Relaxed structures: Ge2SeTe

A uniaxial stress strained Ge2SeTe along [11-20]. Positive strain is tensile. The atoms and the rest of the lattice relaxed, so that the only stress is the imposed one.

Ge2SeTe (P3m1), -0.75% uniaxial strain along [11-20], relaxed in PBEsol (GPAW):
{"group": "Cm", "cell": {"a": 7.013, "b": 4.011, "c": 20.32, "beta": 90.33}, "sites": [["Ge", "2a", 0.1658, 0.5, 0.6704], ["Ge", "2a", 0.1661, 0.5, 0.161], ["Ge", "2a", 0.3318, 0, 0.8475], ["Ge", "2a", 0.3326, 0, 0.3381], ["Ge", "2a", 0.4985, 0.5, 0.0042], ["Ge", "2a", 0.4989, 0.5, 0.5142], ["Se", "2a", 0.1678, 0.5, 0.913], ["Se", "2a", 0.3344, 0, 0.0702], ["Se", "2a", 0.3346, 0, 0.5795], ["Te", "2a", 0.0009, 0, 0.7479], ["Te", "2a", 0.001, 0, 0.2385], ["Te", "2a", 0.1676, 0.5, 0.4154]]}

Ge2SeTe (P3m1), +0.75% uniaxial strain along [11-20], relaxed in PBEsol (GPAW):
{"group": "Cm", "cell": {"a": 6.986, "b": 4.072, "c": 20.205, "beta": 90.33}, "sites": [["Ge", "2a", 0.1651, 0.5, 0.8476], ["Ge", "2a", 0.166, 0.5, 0.338], ["Ge", "2a", 0.3325, 0, 0.6703], ["Ge", "2a", 0.3328, 0, 0.1608], ["Ge", "2a", 0.4985, 0.5, 0.0042], ["Ge", "2a", 0.4989, 0.5, 0.5142], ["Se", "2a", 0.1677, 0.5, 0.0703], ["Se", "2a", 0.1679, 0.5, 0.5796], ["Se", "2a", 0.3344, 0, 0.9131], ["Te", "2a", 0.0009, 0, 0.748], ["Te", "2a", 0.001, 0, 0.2385], ["Te", "2a", 0.3343, 0, 0.4154]]}

Ge2SeTe (P3m1), +1.5% uniaxial strain along [11-20], relaxed in PBEsol (GPAW):
{"group": "Cm", "cell": {"a": 6.974, "b": 4.102, "c": 20.148, "beta": 90.63}, "sites": [["Ge", "2a", 0.1634, 0.5, 0.8476], ["Ge", "2a", 0.1654, 0.5, 0.3379], ["Ge", "2a", 0.3316, 0, 0.6702], ["Ge", "2a", 0.3323, 0, 0.1607], ["Ge", "2a", 0.497, 0.5, 0.0041], ["Ge", "2a", 0.4979, 0.5, 0.5142], ["Se", "2a", 0.1687, 0.5, 0.0703], ["Se", "2a", 0.1692, 0.5, 0.5797], ["Se", "2a", 0.3355, 0, 0.9132], ["Te", "2a", 0.0018, 0, 0.748], ["Te", "2a", 0.0019, 0, 0.2385], ["Te", "2a", 0.3352, 0, 0.4155]]}

Ge2SeTe (P3m1), +1.5% uniaxial strain along [11-20], other dimensions held, relaxed in PBEsol (GPAW):
{"group": "Cm", "cell": {"a": 7.0, "b": 4.102, "c": 20.264, "beta": 90.0}, "sites": [["Ge", "2a", 0.0009, 0, 0.9955], ["Ge", "2a", 0.1662, 0.5, 0.1522], ["Ge", "2a", 0.1675, 0.5, 0.6617], ["Ge", "2a", 0.3339, 0, 0.3294], ["Ge", "2a", 0.3354, 0, 0.8387], ["Ge", "2a", 0.4996, 0.5, 0.4855], ["Se", "2a", 0.1657, 0.5, 0.4208], ["Se", "2a", 0.1664, 0.5, 0.93], ["Se", "2a", 0.3322, 0, 0.0873], ["Te", "2a", 0.0003, 0, 0.7617], ["Te", "2a", 0.3328, 0, 0.5849], ["Te", "2a", 0.4991, 0.5, 0.2524]]}
